Relaxed structures: TiNbGe4

In TiNbGe4, a fraction x of the Ti atoms was replaced by Hf. Every composition used one cell of 12 atoms with 2 of these sites, and the atoms and the lattice relaxed.

TiNbGe4 (F222), relaxed in WC (GPAW):
{"group": "F222", "cell": {"a": 4.997, "b": 8.597, "c": 8.815}, "sites": [["Ge", "8f", 0, 0.1659, 0], ["Ge", "8i", 0.25, 0.0886, 0.25], ["Nb", "4b", 0, 0, 0.5], ["Ti", "4d", 0.25, 0.25, 0.75]]}

TiNbGe4 (F222), relaxed in PBEsol (SIESTA):
{"group": "F222", "cell": {"a": 5.013, "b": 8.609, "c": 8.846}, "sites": [["Ge", "8f", 0, 0.1659, 0], ["Ge", "8i", 0.25, 0.0888, 0.25], ["Nb", "4b", 0, 0, 0.5], ["Ti", "4d", 0.25, 0.25, 0.75]]}

HfTiNb2Ge8 (C222), relaxed in WC (GPAW):
{"group": "C222", "cell": {"a": 8.667, "b": 8.886, "c": 5.051}, "sites": [["Ge", "4e", 0.1633, 0, 0], ["Ge", "4f", 0.1586, 0.5, 0.5], ["Ge", "8l", 0.0859, 0.2543, 0.7555], ["Hf", "2d", 0, 0, 0.5], ["Nb", "4k", 0.25, 0.25, 0.2522], ["Ti", "2b", 0, 0.5, 0]]}

HfTiNb2Ge8 (C222), relaxed in PBEsol (SIESTA):
{"group": "C222", "cell": {"a": 8.679, "b": 8.909, "c": 5.063}, "sites": [["Ge", "4e", 0.163, 0, 0], ["Ge", "4f", 0.1584, 0.5, 0.5], ["Ge", "8l", 0.0856, 0.2539, 0.7554], ["Hf", "2d", 0, 0, 0.5], ["Nb", "4k", 0.25, 0.25, 0.2519], ["Ti", "2b", 0, 0.5, 0]]}

HfNbGe4 (F222), relaxed in WC (GPAW):
{"group": "F222", "cell": {"a": 5.099, "b": 8.736, "c": 8.966}, "sites": [["Ge", "8f", 0, 0.1617, 0], ["Ge", "8i", 0.25, 0.0902, 0.25], ["Hf", "4d", 0.25, 0.25, 0.75], ["Nb", "4b", 0, 0, 0.5]]}

HfNbGe4 (F222), relaxed in PBEsol (SIESTA):
{"group": "F222", "cell": {"a": 5.114, "b": 8.744, "c": 8.979}, "sites": [["Ge", "8f", 0, 0.1623, 0], ["Ge", "8i", 0.25, 0.0901, 0.25], ["Hf", "4d", 0.25, 0.25, 0.75], ["Nb", "4b", 0, 0, 0.5]]}
